La4Fe2Zn2BC (I4/mmm)

La4Fe2Zn2BC was derived from La2NiZnC (P4/mmm) by replacing 50% of the C by B in an ordered pattern, then replacing Ni by Fe.

We optimised the atoms and lattice with plane-wave PBEsol in our DFT code, keeping the symmetry. For comparison we relaxed it with the machine-learned potential MACE-MPA-0 and r2SCAN (our DFT code).

Computing times, on virtual CPUs of a shared AMD EPYC server
Method | k-points | One run
PBEsol (our DFT code) | 7×7×7 | 1.9 min on 1 CPU
r2SCAN (our DFT code) | 7×7×7 | 2 min on 1 CPU
MACE-MPA-0 | n/a | under 1 s on 1 CPU
PBEsol+DMFT (w2dynamics) | 6×6×6 | not given
One run is the wall time to compute the 10-atom cell from scratch, at fixed geometry with those k-points, plus any analysis of its bands, orbitals and charges, which differs between methods. DMFT's k-points and times are for primitive cells, which can have fewer atoms, and one run covers its bands and all the iterations of its loop.

A machine-learned potential finds that this structure, once disturbed, distorts and gains at least 22 meV per atom. The formation energy's elemental references include diamond-cubic C. The density of states is a broadened average over interpolated bands, and can be 20% or more from the value at the Fermi level itself. Bulk La4Fe2Zn2BC was computed with parallel spins. At its relaxed geometry under PBEsol, one antiparallel start ends within 15 meV per magnetic atom, so the true order is left open.

{"space_group": "I4/mmm (No. 139)", "abc_angstrom": [7.468, 7.468, 7.473], "angles": [90, 90, 90], "sites": [["B", "2a", 0, 0, 0], ["C", "2b", 0, 0, 0.5], ["Fe", "4e", 0, 0, 0.2566], ["Zn", "4d", 0, 0.5, 0.25], ["La", "8h", 0.253, 0.253, 0]]}

Formation energy (eV/atom): PBEsol gives −0.070, MACE-MPA-0 gives −0.158
Spin moment per atom (μB): PBEsol gives 0.06, r2SCAN gives 0.36
Volume per atom (Å³): PBEsol gives 20.84, MACE-MPA-0 gives 21.30
Density of states at E_F (states/eV per atom): PBEsol gives 0.89, r2SCAN gives 0.72

It has no band gap in PBEsol, and the states at the Fermi level are mainly Fe d and La d. PBEsol in the program GPAW has no result, as it didn't converge within the allowed steps. Dynamical mean-field theory (PBEsol+DMFT in w2dynamics; U = 6.6 eV and J = 0.82 eV on Fe d; no 4f states) describes the paramagnet at 600 K. Such results depend on U and J. The paramagnet is a Fermi liquid. It has a mass enhancement of 1.5 and unscreened d moments of up to 0.8 μB.

At 0 K, PBEsol finds it unstable, with imaginary vibration at the zone centre (down to 76i cm⁻¹).